Relaxed structures: ZrTiSi2

Biaxial strain was applied to ZrTiSi2 in the (001) plane. Positive strain is tensile. Indices refer to the conventional cell of the ordered crystal (Pmn21). The atoms and the rest of the lattice relaxed, so that the only stress is the imposed one.

ZrTiSi2 (Pmn21), -1% biaxial strain in the (001) plane, relaxed in PBE (VASP):
{"group": "Pmn2_1", "cell": {"a": 3.69, "b": 6.705, "c": 5.21}, "sites": [["Si", "2a", 0, 0.2217, 0.8595], ["Si", "2a", 0, 0.6903, 0.6405], ["Ti", "2a", 0, 0.5759, 0.1253], ["Zr", "2a", 0, 0.077, 0.3747]]}

ZrTiSi2 (Pmn21), -0.5% biaxial strain in the (001) plane, relaxed in PBE (VASP):
{"group": "Pmn2_1", "cell": {"a": 3.708, "b": 6.739, "c": 5.197}, "sites": [["Si", "2a", 0, 0.2219, 0.8591], ["Si", "2a", 0, 0.6907, 0.6409], ["Ti", "2a", 0, 0.575, 0.1259], ["Zr", "2a", 0, 0.0762, 0.3741]]}

ZrTiSi2 (Pmn21), +0.5% biaxial strain in the (001) plane, relaxed in PBE (VASP):
{"group": "Pmn2_1", "cell": {"a": 3.746, "b": 6.806, "c": 5.17}, "sites": [["Si", "2a", 0, 0.2224, 0.8582], ["Si", "2a", 0, 0.6915, 0.6418], ["Ti", "2a", 0, 0.5733, 0.1271], ["Zr", "2a", 0, 0.0745, 0.3729]]}

ZrTiSi2 (Pmn21), +1% biaxial strain in the (001) plane, relaxed in PBE (VASP):
{"group": "Pmn2_1", "cell": {"a": 3.764, "b": 6.84, "c": 5.157}, "sites": [["Si", "2a", 0, 0.2226, 0.8578], ["Si", "2a", 0, 0.692, 0.6422], ["Ti", "2a", 0, 0.5724, 0.1277], ["Zr", "2a", 0, 0.0736, 0.3723]]}

ZrTiSi2 (Pmn21), +1% biaxial strain in the (001) plane, other dimensions held, relaxed in PBE (VASP):
{"group": "Pmn2_1", "cell": {"a": 3.764, "b": 6.84, "c": 5.183}, "sites": [["Si", "2a", 0, 0.2223, 0.8581], ["Si", "2a", 0, 0.6918, 0.6419], ["Ti", "2a", 0, 0.5729, 0.1273], ["Zr", "2a", 0, 0.0742, 0.3726]]}
